Relaxed structures: RbAsH4

In RbAsH4, every Rb atom was replaced by K, Cs or Tl. Each began in the structure of RbAsH4, and the atoms and the lattice relaxed within its symmetry.

KAsH4 (C2), held on the lattice of RbAsH4, relaxed in PBEsol:
{"group": "C2", "cell": {"a": 7.524, "b": 4.667, "c": 6.221, "beta": 109.54}, "sites": [["As", "2b", 0, 0.5344, 0.5], ["H", "4c", 0.1093, 0.4843, 0.8137], ["H", "4c", 0.1449, 0.3124, 0.4838], ["K", "2a", 0, 0.9812, 0]]}
